Computed properties of AuInCl4 (R-3m)

This crystal was built from CuInI4 (R-3m; itself made from PbI2 by substitution) by replacing Cu by Au, then replacing I by Cl.

Method
The geometry is from PBE+D3(BJ) (420 eV cutoff) under symmetry constraints.

Computing times, on virtual CPUs of a shared Intel Xeon (Granite Rapids) server
Method | k-points | One run
PBE+D3(BJ) | 10×10×10 | 3.7 min on 2 CPUs
r2SCAN | 10×10×10 | 3.1 min on 2 CPUs
One run is the wall time to compute the 12-atom cell from scratch, at fixed geometry with those k-points, plus any analysis of its bands, orbitals and charges, which differs between methods.

A machine-learned potential finds that this structure, once disturbed, distorts and gains at least 172 meV per atom. The density of states is a broadened average over interpolated bands, and can be 20% or more from the value at the Fermi level itself. The orbitals' densities at the program's own Fermi level add up to more than the PBE+D3(BJ) density of states. Two such values in three are over 10% too low, and some by half.

Structure
Trigonal, R-3m (No. 166, hexagonal axes), with a = 4.033 Å, c = 62.421 Å
Au 6c (0, 0, 0.0826)
In 3a (0, 0, 0), 3b (0, 0, 1/2)
Cl 6c (0, 0, 0.3561), 6c (0, 0, 0.1896), 6c (0, 0, 0.2716), 6c (0, 0, 0.4361)

Properties
Property | PBE+D3(BJ)
Formation energy (eV/atom) | −0.521
Volume per atom (Å³) | 24.42
Density of states within 0.4 eV of E_F (states/eV per atom) | 0.94

It has no band gap in PBE+D3(BJ), and the states at the Fermi level are mainly Cl p and Au d.